Relaxed structures: Ge2ZrTiO6

In Ge2ZrTiO6, every Ti atom was replaced by Si or Hf. Each began in the structure of Ge2ZrTiO6, and the atoms and the lattice relaxed within its symmetry.

Ge2ZrSiO6 (Pmm2), held on the lattice of Ge2ZrTiO6, relaxed in PBEsol:
{"group": "Pmm2", "cell": {"a": 3.855, "b": 7.644, "c": 4.439}, "sites": [["Ge", "2g", 0, 0.2176, 0.8107], ["O", "1a", 0, 0, 0.5239], ["O", "1b", 0, 0.5, 0.5505], ["O", "1c", 0.5, 0, 0.0405], ["O", "1d", 0.5, 0.5, 0.9941], ["O", "2h", 0.5, 0.2122, 0.5349], ["Si", "1c", 0.5, 0, 0.4024], ["Zr", "1d", 0.5, 0.5, 0.4171]]}
